Relaxed structures: Ge7Si

In Ge7Si, every Si atom was replaced by C or Sn. Each began in the structure of Ge7Si, and the atoms and the lattice relaxed within its symmetry.

Ge7Si (Cm), relaxed in vdW-DF3-opt1 (Quantum ESPRESSO):
{"group": "Cm", "cell": {"a": 13.239, "b": 3.992, "c": 6.915, "beta": 100.06}, "sites": [["Ge", "2a", 0.1872, 0.5, 0.5596], ["Ge", "2a", 0.1878, 0, 0.0624], ["Ge", "2a", 0.2493, 0, 0.749], ["Ge", "2a", 0.2529, 0.5, 0.249], ["Ge", "2a", 0.4375, 0, 0.8137], ["Ge", "2a", 0.4984, 0, 0.4965], ["Ge", "2a", 0.4993, 0.5, 0.0058], ["Si", "2a", 0.4376, 0.5, 0.314]]}

Ge7C (Cm), relaxed in r2SCAN (our DFT code):
{"group": "Cm", "cell": {"a": 12.645, "b": 3.822, "c": 6.655, "beta": 99.94}, "sites": [["C", "2a", 0.4373, 0.5, 0.3079], ["Ge", "2a", 0.1852, 0.5, 0.5446], ["Ge", "2a", 0.1909, 0, 0.0779], ["Ge", "2a", 0.241, 0, 0.7494], ["Ge", "2a", 0.2763, 0.5, 0.2554], ["Ge", "2a", 0.4359, 0, 0.8146], ["Ge", "2a", 0.489, 0, 0.4613], ["Ge", "2a", 0.4945, 0.5, 0.0389]]}

Ge7C (Cm), relaxed in vdW-DF3-opt1 (Quantum ESPRESSO):
{"group": "Cm", "cell": {"a": 12.656, "b": 3.823, "c": 6.659, "beta": 99.92}, "sites": [["C", "2a", 0.4375, 0.5, 0.3081], ["Ge", "2a", 0.185, 0.5, 0.545], ["Ge", "2a", 0.1905, 0, 0.0787], ["Ge", "2a", 0.241, 0, 0.7504], ["Ge", "2a", 0.2767, 0.5, 0.2561], ["Ge", "2a", 0.4362, 0, 0.8132], ["Ge", "2a", 0.4888, 0, 0.4599], ["Ge", "2a", 0.4942, 0.5, 0.0385]]}

Ge7C (Cm), relaxed in LDA (GPAW):
{"group": "Cm", "cell": {"a": 12.556, "b": 3.786, "c": 6.594, "beta": 99.97}, "sites": [["C", "2a", 0.438, 0.5, 0.3097], ["Ge", "2a", 0.1842, 0.5, 0.5433], ["Ge", "2a", 0.1905, 0, 0.079], ["Ge", "2a", 0.241, 0, 0.7498], ["Ge", "2a", 0.2773, 0.5, 0.2561], ["Ge", "2a", 0.4364, 0, 0.8133], ["Ge", "2a", 0.4882, 0, 0.4587], ["Ge", "2a", 0.4943, 0.5, 0.04]]}

Ge7C (Cm), relaxed in HSE06 (our DFT code):
{"group": "Cm", "cell": {"a": 12.658, "b": 3.819, "c": 6.657, "beta": 99.94}, "sites": [["C", "2a", 0.4374, 0.5, 0.3085], ["Ge", "2a", 0.1852, 0.5, 0.5436], ["Ge", "2a", 0.1909, 0, 0.0782], ["Ge", "2a", 0.2406, 0, 0.7491], ["Ge", "2a", 0.2769, 0.5, 0.2551], ["Ge", "2a", 0.4357, 0, 0.8148], ["Ge", "2a", 0.4889, 0, 0.4609], ["Ge", "2a", 0.4943, 0.5, 0.0399]]}

Ge7Sn (Cm), relaxed in r2SCAN (our DFT code):
{"group": "Cm", "cell": {"a": 13.577, "b": 4.093, "c": 7.103, "beta": 99.97}, "sites": [["Ge", "2a", 0.0014, 0, 0.9867], ["Ge", "2a", 0.0057, 0.5, 0.517], ["Ge", "2a", 0.1853, 0, 0.0566], ["Ge", "2a", 0.1892, 0.5, 0.5674], ["Ge", "2a", 0.2402, 0.5, 0.2468], ["Ge", "2a", 0.2528, 0, 0.7503], ["Ge", "2a", 0.4381, 0, 0.8125], ["Sn", "2a", 0.4371, 0.5, 0.3127]]}

Ge7Sn (Cm), relaxed in HSE06 (our DFT code):
{"group": "Cm", "cell": {"a": 13.595, "b": 4.098, "c": 7.11, "beta": 99.97}, "sites": [["Ge", "2a", 0.0014, 0, 0.987], ["Ge", "2a", 0.0056, 0.5, 0.5165], ["Ge", "2a", 0.1854, 0, 0.0568], ["Ge", "2a", 0.1892, 0.5, 0.5673], ["Ge", "2a", 0.2405, 0.5, 0.2469], ["Ge", "2a", 0.2527, 0, 0.7503], ["Ge", "2a", 0.4381, 0, 0.8126], ["Sn", "2a", 0.4372, 0.5, 0.3127]]}
